Computed properties of HfGe2N2O3 (Cm)

HfGe2N2O3 was built from HfTi2N2O3 (Cm; itself made from Ti3N2O3 by substitution) by replacing Ti by Ge.

Structure relaxed by HSE06 in our DFT code. Also run on that structure: MGGAC (VASP). Relaxed separately: r2SCAN (our DFT code) and the machine-learned potential SevenNet-0.

Computing times, on virtual CPUs of a shared Intel Xeon server
Method | k-points | One run
HSE06 (our DFT code) | 9×9×3 | 3 min on 8 CPUs
r2SCAN (our DFT code) | 9×9×3 | 4.5 min on 2 CPUs
MGGAC (VASP) | 9×9×3 | not given
HISS (our DFT code) | 5×5×2 | 2.8 min on 2 CPUs
SevenNet-0 | n/a | under 1 s on 1 CPU
One run is the wall time to compute the 16-atom cell from scratch, at fixed geometry with those k-points, plus any analysis of its bands, orbitals and charges, which differs between methods.

MGGAC is a meta-GGA whose exchange comes from a model hole and depends on the kinetic energy density alone.

Band gap (eV): HSE06 gives 3.38, r2SCAN gives 2.43, MGGAC gives 2.93
Formation energy (eV/atom): HSE06 gives −1.431, r2SCAN gives −1.545, SevenNet-0 gives −1.459
Volume per atom (Å³): HSE06 gives 12.03, r2SCAN gives 12.06, SevenNet-0 gives 12.47
Bulk modulus (GPa): SevenNet-0 gives 134
Harmonic-mean electron mass (m_e): r2SCAN gives 0.313
Harmonic-mean hole mass (m_e): r2SCAN gives 1.77

In HSE06 the gap is indirect.

At 0 K, SevenNet-0 finds it unstable, with imaginary vibration in a supercell of 64 atoms (down to 54i cm⁻¹).

The crystal is monoclinic, Cm (No. 8), with a = 9.899 Å, b = 3.654 Å, c = 10.651 Å, β = 92.8°. Its sites are N 2a (0.691, 0, 0.3624), 2a (0.715, 0, 0.0876), 2a (0.240, 0, 0.5501), 2a (0.313, 0, 0.9420); O 2a (0.741, 0, 0.7366), 2a (0.979, 0, 0.1309), 2a (0.962, 0, 0.3920), 2a (0.046, 0, 0.9129), 2a (0.301, 0, 0.2466), 2a (0.995, 0, 0.6606); Ge 2a (0.833, 0, 0.2464), 2a (0.875, 0, 0.9795), 2a (0.161, 0, 0.0556), 2a (0.146, 0, 0.3928); Hf 2a (0.836, 0, 0.5506), 2a (0.166, 0, 0.7533).